Relaxed structures: Pd3Ga7

In Pd3Ga7, every Ga atom was replaced by Al or Cd. Each began in the structure of Pd3Ga7, and the atoms and the lattice relaxed within its symmetry.

Pd3Al7 (Im-3m), relaxed in r2SCAN (VASP):
{"group": "Im-3m", "cell": {"a": 8.719}, "sites": [["Al", "12d", 0, 0.25, 0.5], ["Al", "16f", 0.1618, 0.1618, 0.1618], ["Pd", "12e", 0, 0, 0.3432]]}

Pd3Al7 (Im-3m), relaxed in PBEsol (VASP):
{"group": "Im-3m", "cell": {"a": 8.704}, "sites": [["Al", "12d", 0, 0.25, 0.5], ["Al", "16f", 0.1619, 0.1619, 0.1619], ["Pd", "12e", 0, 0, 0.3437]]}

Pd3Cd7 (Im-3m), unstable to distortion according to a learned potential, relaxed in PBEsol (VASP):
{"group": "Im-3m", "cell": {"a": 9.344}, "sites": [["Cd", "12d", 0, 0.25, 0.5], ["Cd", "16f", 0.1609, 0.1609, 0.1609], ["Pd", "12e", 0, 0, 0.348]]}

Pd3Cd7 (Im-3m), held on the lattice of Pd3Ga7, relaxed in r2SCAN (VASP):
{"group": "Im-3m", "cell": {"a": 8.78}, "sites": [["Cd", "12d", 0, 0.25, 0.5], ["Cd", "16f", 0.1647, 0.1647, 0.1647], ["Pd", "12e", 0, 0, 0.3436]]}

Pd3Cd7 (Im-3m), held on the lattice of Pd3Ga7, relaxed in PBEsol (VASP):
{"group": "Im-3m", "cell": {"a": 8.735}, "sites": [["Cd", "12d", 0, 0.25, 0.5], ["Cd", "16f", 0.1646, 0.1646, 0.1646], ["Pd", "12e", 0, 0, 0.3438]]}
